Relaxed structures: C2BiO3

Biaxial strain was applied to C2BiO3 in the (100) plane. Positive strain is tensile. The atoms and the rest of the lattice relaxed, so that the only stress is the imposed one.

C2BiO3 (C2/m), relaxed in HSE06+D3 (VASP):
{"group": "C2/m", "cell": {"a": 10.138, "b": 7.908, "c": 4.313, "beta": 97.01}, "sites": [["Bi", "4i", 0.1377, 0, 0.297], ["C", "8j", 0.056, 0.4076, 0.124], ["O", "4i", 0.071, 0, 0.7697], ["O", "8j", 0.1286, 0.3039, 0.2833]]}

C2BiO3 (C2/m), relaxed in rVV10 (our DFT code):
{"group": "C2/m", "cell": {"a": 9.755, "b": 8.0, "c": 4.383, "beta": 96.98}, "sites": [["Bi", "4i", 0.1467, 0, 0.3015], ["C", "8j", 0.057, 0.4078, 0.1273], ["O", "4i", 0.0765, 0, 0.7707], ["O", "8j", 0.1324, 0.3071, 0.2941]]}

C2BiO3 (C2/m), -0.8% biaxial strain in the (100) plane, relaxed in HSE06+D3 (VASP):
{"group": "C2/m", "cell": {"a": 10.188, "b": 7.845, "c": 4.277, "beta": 96.31}, "sites": [["Bi", "4i", 0.138, 0, 0.2937], ["C", "8j", 0.0558, 0.4071, 0.123], ["O", "4i", 0.0699, 0, 0.7682], ["O", "8j", 0.1287, 0.3039, 0.2823]]}

C2BiO3 (C2/m), -0.8% biaxial strain in the (100) plane, relaxed in rVV10 (our DFT code):
{"group": "C2/m", "cell": {"a": 9.819, "b": 7.936, "c": 4.347, "beta": 96.38}, "sites": [["Bi", "4i", 0.1469, 0, 0.2985], ["C", "8j", 0.0569, 0.4073, 0.1262], ["O", "4i", 0.0752, 0, 0.7694], ["O", "8j", 0.1328, 0.307, 0.2928]]}

C2BiO3 (C2/m), -0.8% biaxial strain in the (100) plane, relaxed in r2SCAN+D3(BJ) (our DFT code):
{"group": "C2/m", "cell": {"a": 9.805, "b": 7.841, "c": 4.271, "beta": 95.21}, "sites": [["Bi", "4i", 0.1445, 0, 0.291], ["C", "8j", 0.0566, 0.4066, 0.1252], ["O", "4i", 0.0725, 0, 0.7656], ["O", "8j", 0.1312, 0.3049, 0.2877]]}

C2BiO3 (C2/m), -1.6% biaxial strain in the (100) plane, relaxed in HSE06+D3 (VASP):
{"group": "C2/m", "cell": {"a": 10.251, "b": 7.782, "c": 4.243, "beta": 95.66}, "sites": [["Bi", "4i", 0.1383, 0, 0.2908], ["C", "8j", 0.0555, 0.4065, 0.122], ["O", "4i", 0.0688, 0, 0.7668], ["O", "8j", 0.1287, 0.3039, 0.2818]]}

C2BiO3 (C2/m), -1.6% biaxial strain in the (100) plane, relaxed in rVV10 (our DFT code):
{"group": "C2/m", "cell": {"a": 9.874, "b": 7.872, "c": 4.313, "beta": 95.79}, "sites": [["Bi", "4i", 0.1472, 0, 0.2957], ["C", "8j", 0.0566, 0.4067, 0.1255], ["O", "4i", 0.0741, 0, 0.7682], ["O", "8j", 0.1328, 0.307, 0.2925]]}

C2BiO3 (C2/m), -1.6% biaxial strain in the (100) plane, relaxed in r2SCAN+D3(BJ) (our DFT code):
{"group": "C2/m", "cell": {"a": 9.866, "b": 7.778, "c": 4.237, "beta": 94.56}, "sites": [["Bi", "4i", 0.1447, 0, 0.2875], ["C", "8j", 0.0563, 0.406, 0.1244], ["O", "4i", 0.0714, 0, 0.7642], ["O", "8j", 0.1312, 0.305, 0.2873]]}

C2BiO3 (C2/m), -2.4% biaxial strain in the (100) plane, relaxed in HSE06+D3 (VASP):
{"group": "C2/m", "cell": {"a": 10.3, "b": 7.718, "c": 4.209, "beta": 94.9}, "sites": [["Bi", "4i", 0.1387, 0, 0.2871], ["C", "8j", 0.0552, 0.406, 0.1211], ["O", "4i", 0.0679, 0, 0.765], ["O", "8j", 0.1287, 0.3041, 0.281]]}

C2BiO3 (C2/m), -2.4% biaxial strain in the (100) plane, relaxed in rVV10 (our DFT code):
{"group": "C2/m", "cell": {"a": 9.935, "b": 7.808, "c": 4.278, "beta": 95.19}, "sites": [["Bi", "4i", 0.1475, 0, 0.2927], ["C", "8j", 0.0564, 0.4062, 0.1247], ["O", "4i", 0.073, 0, 0.7669], ["O", "8j", 0.1329, 0.3071, 0.292]]}

C2BiO3 (C2/m), -2.4% biaxial strain in the (100) plane, relaxed in r2SCAN+D3(BJ) (our DFT code):
{"group": "C2/m", "cell": {"a": 9.926, "b": 7.714, "c": 4.203, "beta": 93.91}, "sites": [["Bi", "4i", 0.145, 0, 0.2842], ["C", "8j", 0.0559, 0.4055, 0.1237], ["O", "4i", 0.0704, 0, 0.7629], ["O", "8j", 0.1309, 0.3052, 0.2874]]}

C2BiO3 (C2/m), -2.4% biaxial strain in the (100) plane, relaxed in LDA (SIESTA) (doubtful: it relaxed to a cell whose proportions differ from the given one's by over 8%):
{"group": "C2/m", "cell": {"a": 9.474, "b": 7.711, "c": 4.228, "beta": 94.68}, "sites": [["Bi", "4i", 0.155, 0, 0.2926], ["C", "8j", 0.0575, 0.4044, 0.1303], ["O", "4i", 0.0758, 0, 0.7674], ["O", "8j", 0.1364, 0.3065, 0.306]]}

C2BiO3 (C2/m), -2.4% biaxial strain in the (100) plane, other dimensions held, relaxed in HSE06+D3 (VASP):
{"group": "C2/m", "cell": {"a": 10.136, "b": 7.718, "c": 4.209, "beta": 96.79}, "sites": [["Bi", "4i", 0.1413, 0, 0.2985], ["C", "8j", 0.0559, 0.406, 0.1261], ["O", "4i", 0.0695, 0, 0.7701], ["O", "8j", 0.1304, 0.3042, 0.2928]]}

C2BiO3 (C2/m), -2.4% biaxial strain in the (100) plane, other dimensions held, relaxed in rVV10 (our DFT code):
{"group": "C2/m", "cell": {"a": 9.751, "b": 7.808, "c": 4.278, "beta": 96.81}, "sites": [["Bi", "4i", 0.1502, 0, 0.3009], ["C", "8j", 0.0566, 0.4063, 0.1301], ["O", "4i", 0.0752, 0, 0.771], ["O", "8j", 0.1332, 0.3067, 0.3044]]}

C2BiO3 (C2/m), -2.4% biaxial strain in the (100) plane, other dimensions held, relaxed in r2SCAN+D3(BJ) (our DFT code):
{"group": "C2/m", "cell": {"a": 9.74, "b": 7.714, "c": 4.202, "beta": 95.74}, "sites": [["Bi", "4i", 0.148, 0, 0.2946], ["C", "8j", 0.0565, 0.4056, 0.1289], ["O", "4i", 0.0724, 0, 0.7674], ["O", "8j", 0.1322, 0.305, 0.2993]]}
